Relaxed structures: Mg2ZnO3

A uniaxial stress strained Mg2ZnO3 along [100]. Positive strain is tensile. Indices refer to the conventional cell of the ordered crystal (P4/nmm). On the cubic axes of the simpler crystal in which Mg and Zn aren't told apart, [100] is of the type <110>. The atoms and the rest of the lattice relaxed, so that the only stress is the imposed one.

Mg2ZnO3 (P4/nmm), relaxed in vdW-DF2 (VASP):
{"group": "P4/nmm", "origin": 2, "cell": {"a": 3.055, "c": 13.051}, "sites": [["Mg", "2c", 0.25, 0.25, 0.2454], ["Mg", "2c", 0.25, 0.25, 0.919], ["O", "2c", 0.25, 0.25, 0.0815], ["O", "2c", 0.25, 0.25, 0.4116], ["O", "2c", 0.25, 0.25, 0.7568], ["Zn", "2c", 0.25, 0.25, 0.5864]]}

Mg2ZnO3 (P4/nmm), relaxed in AM05 (SIESTA):
{"group": "P4/nmm", "origin": 2, "cell": {"a": 3.005, "c": 12.714}, "sites": [["Mg", "2c", 0.25, 0.25, 0.2516], ["Mg", "2c", 0.25, 0.25, 0.9169], ["O", "2c", 0.25, 0.25, 0.0836], ["O", "2c", 0.25, 0.25, 0.4166], ["O", "2c", 0.25, 0.25, 0.7505], ["Zn", "2c", 0.25, 0.25, 0.5823]]}

Mg2ZnO3 (P4/nmm), -1.5% uniaxial strain along [100], relaxed in r2SCAN (VASP):
{"group": "Pmmn", "origin": 2, "cell": {"a": 2.942, "b": 2.991, "c": 12.754}, "sites": [["Mg", "2b", 0.25, 0.75, 0.082], ["Mg", "2b", 0.25, 0.75, 0.7522], ["O", "2b", 0.25, 0.75, 0.246], ["O", "2b", 0.25, 0.75, 0.5861], ["O", "2b", 0.25, 0.75, 0.9176], ["Zn", "2b", 0.25, 0.75, 0.4153]]}

Mg2ZnO3 (P4/nmm), -1.5% uniaxial strain along [100], relaxed in PBEsol (VASP):
{"group": "Pmmn", "origin": 2, "cell": {"a": 2.949, "b": 2.998, "c": 12.768}, "sites": [["Mg", "2b", 0.25, 0.75, 0.0823], ["Mg", "2b", 0.25, 0.75, 0.7512], ["O", "2b", 0.25, 0.75, 0.2469], ["O", "2b", 0.25, 0.75, 0.5853], ["O", "2b", 0.25, 0.75, 0.9173], ["Zn", "2b", 0.25, 0.75, 0.4158]]}

Mg2ZnO3 (P4/nmm), -1.5% uniaxial strain along [100], relaxed in vdW-DF2 (VASP):
{"group": "Pmmn", "origin": 2, "cell": {"a": 3.009, "b": 3.054, "c": 13.159}, "sites": [["Mg", "2b", 0.25, 0.75, 0.0809], ["Mg", "2b", 0.25, 0.75, 0.7553], ["O", "2b", 0.25, 0.75, 0.2426], ["O", "2b", 0.25, 0.75, 0.5891], ["O", "2b", 0.25, 0.75, 0.9188], ["Zn", "2b", 0.25, 0.75, 0.4129]]}

Mg2ZnO3 (P4/nmm), -1.5% uniaxial strain along [100], relaxed in AM05 (SIESTA):
{"group": "Pmmn", "origin": 2, "cell": {"a": 2.959, "b": 3.013, "c": 12.773}, "sites": [["Mg", "2b", 0.25, 0.75, 0.0831], ["Mg", "2b", 0.25, 0.75, 0.7487], ["O", "2b", 0.25, 0.75, 0.2492], ["O", "2b", 0.25, 0.75, 0.5836], ["O", "2b", 0.25, 0.75, 0.9165], ["Zn", "2b", 0.25, 0.75, 0.4175]]}

Mg2ZnO3 (P4/nmm), +1.5% uniaxial strain along [100], relaxed in r2SCAN (VASP):
{"group": "Pmmn", "origin": 2, "cell": {"a": 2.984, "b": 3.031, "c": 12.615}, "sites": [["Mg", "2b", 0.25, 0.75, 0.0822], ["Mg", "2b", 0.25, 0.75, 0.7512], ["O", "2b", 0.25, 0.75, 0.2469], ["O", "2b", 0.25, 0.75, 0.5854], ["O", "2b", 0.25, 0.75, 0.9173], ["Zn", "2b", 0.25, 0.75, 0.416]]}

Mg2ZnO3 (P4/nmm), +1.5% uniaxial strain along [100], relaxed in PBEsol (VASP):
{"group": "Pmmn", "origin": 2, "cell": {"a": 2.99, "b": 3.039, "c": 12.627}, "sites": [["Mg", "2b", 0.25, 0.75, 0.0825], ["Mg", "2b", 0.25, 0.75, 0.7504], ["O", "2b", 0.25, 0.75, 0.2476], ["O", "2b", 0.25, 0.75, 0.5847], ["O", "2b", 0.25, 0.75, 0.9171], ["Zn", "2b", 0.25, 0.75, 0.4164]]}

Mg2ZnO3 (P4/nmm), +1.5% uniaxial strain along [100], relaxed in vdW-DF2 (VASP):
{"group": "Pmmn", "origin": 2, "cell": {"a": 3.058, "b": 3.101, "c": 12.951}, "sites": [["Mg", "2b", 0.25, 0.75, 0.0814], ["Mg", "2b", 0.25, 0.75, 0.7538], ["O", "2b", 0.25, 0.75, 0.244], ["O", "2b", 0.25, 0.75, 0.5878], ["O", "2b", 0.25, 0.75, 0.9182], ["Zn", "2b", 0.25, 0.75, 0.4142]]}

Mg2ZnO3 (P4/nmm), +1.5% uniaxial strain along [100], relaxed in AM05 (SIESTA):
{"group": "Pmmn", "origin": 2, "cell": {"a": 2.999, "b": 3.049, "c": 12.661}, "sites": [["Mg", "2b", 0.25, 0.75, 0.0832], ["Mg", "2b", 0.25, 0.75, 0.7482], ["O", "2b", 0.25, 0.75, 0.2497], ["O", "2b", 0.25, 0.75, 0.5833], ["O", "2b", 0.25, 0.75, 0.9163], ["Zn", "2b", 0.25, 0.75, 0.4177]]}

Mg2ZnO3 (P4/nmm), +3% uniaxial strain along [100], relaxed in r2SCAN (VASP):
{"group": "Pmmn", "origin": 2, "cell": {"a": 2.982, "b": 3.076, "c": 12.542}, "sites": [["Mg", "2b", 0.25, 0.75, 0.0824], ["Mg", "2b", 0.25, 0.75, 0.7508], ["O", "2b", 0.25, 0.75, 0.2473], ["O", "2b", 0.25, 0.75, 0.5851], ["O", "2b", 0.25, 0.75, 0.9172], ["Zn", "2b", 0.25, 0.75, 0.4163]]}

Mg2ZnO3 (P4/nmm), +3% uniaxial strain along [100], relaxed in PBEsol (VASP):
{"group": "Pmmn", "origin": 2, "cell": {"a": 2.988, "b": 3.084, "c": 12.555}, "sites": [["Mg", "2b", 0.25, 0.75, 0.0826], ["Mg", "2b", 0.25, 0.75, 0.7501], ["O", "2b", 0.25, 0.75, 0.2479], ["O", "2b", 0.25, 0.75, 0.5845], ["O", "2b", 0.25, 0.75, 0.9169], ["Zn", "2b", 0.25, 0.75, 0.4166]]}

Mg2ZnO3 (P4/nmm), +3% uniaxial strain along [100], relaxed in vdW-DF2 (VASP):
{"group": "Pmmn", "origin": 2, "cell": {"a": 3.062, "b": 3.146, "c": 12.85}, "sites": [["Mg", "2b", 0.25, 0.75, 0.0815], ["Mg", "2b", 0.25, 0.75, 0.7532], ["O", "2b", 0.25, 0.75, 0.2446], ["O", "2b", 0.25, 0.75, 0.5873], ["O", "2b", 0.25, 0.75, 0.918], ["Zn", "2b", 0.25, 0.75, 0.4147]]}

Mg2ZnO3 (P4/nmm), +3% uniaxial strain along [100], relaxed in AM05 (SIESTA):
{"group": "Pmmn", "origin": 2, "cell": {"a": 2.996, "b": 3.094, "c": 12.601}, "sites": [["Mg", "2b", 0.25, 0.75, 0.0833], ["Mg", "2b", 0.25, 0.75, 0.748], ["O", "2b", 0.25, 0.75, 0.2499], ["O", "2b", 0.25, 0.75, 0.5831], ["O", "2b", 0.25, 0.75, 0.9162], ["Zn", "2b", 0.25, 0.75, 0.4179]]}

Mg2ZnO3 (P4/nmm), +3% uniaxial strain along [100], other dimensions held, relaxed in r2SCAN (VASP):
{"group": "Pmmn", "origin": 2, "cell": {"a": 2.987, "b": 3.076, "c": 12.686}, "sites": [["Mg", "2b", 0.25, 0.75, 0.0823], ["Mg", "2b", 0.25, 0.75, 0.751], ["O", "2b", 0.25, 0.75, 0.2471], ["O", "2b", 0.25, 0.75, 0.5853], ["O", "2b", 0.25, 0.75, 0.9173], ["Zn", "2b", 0.25, 0.75, 0.4161]]}

Mg2ZnO3 (P4/nmm), +3% uniaxial strain along [100], other dimensions held, relaxed in PBEsol (VASP):
{"group": "Pmmn", "origin": 2, "cell": {"a": 2.994, "b": 3.084, "c": 12.698}, "sites": [["Mg", "2b", 0.25, 0.75, 0.0826], ["Mg", "2b", 0.25, 0.75, 0.7502], ["O", "2b", 0.25, 0.75, 0.2478], ["O", "2b", 0.25, 0.75, 0.5845], ["O", "2b", 0.25, 0.75, 0.917], ["Zn", "2b", 0.25, 0.75, 0.4166]]}

Mg2ZnO3 (P4/nmm), +3% uniaxial strain along [100], other dimensions held, relaxed in vdW-DF2 (VASP):
{"group": "Pmmn", "origin": 2, "cell": {"a": 3.055, "b": 3.146, "c": 13.056}, "sites": [["Mg", "2b", 0.25, 0.75, 0.0811], ["Mg", "2b", 0.25, 0.75, 0.7542], ["O", "2b", 0.25, 0.75, 0.2436], ["O", "2b", 0.25, 0.75, 0.588], ["O", "2b", 0.25, 0.75, 0.9184], ["Zn", "2b", 0.25, 0.75, 0.414]]}

Mg2ZnO3 (P4/nmm), +3% uniaxial strain along [100], other dimensions held, relaxed in AM05 (SIESTA):
{"group": "Pmmn", "origin": 2, "cell": {"a": 3.004, "b": 3.094, "c": 12.717}, "sites": [["Mg", "2b", 0.25, 0.75, 0.0833], ["Mg", "2b", 0.25, 0.75, 0.748], ["O", "2b", 0.25, 0.75, 0.2499], ["O", "2b", 0.25, 0.75, 0.583], ["O", "2b", 0.25, 0.75, 0.9163], ["Zn", "2b", 0.25, 0.75, 0.4178]]}
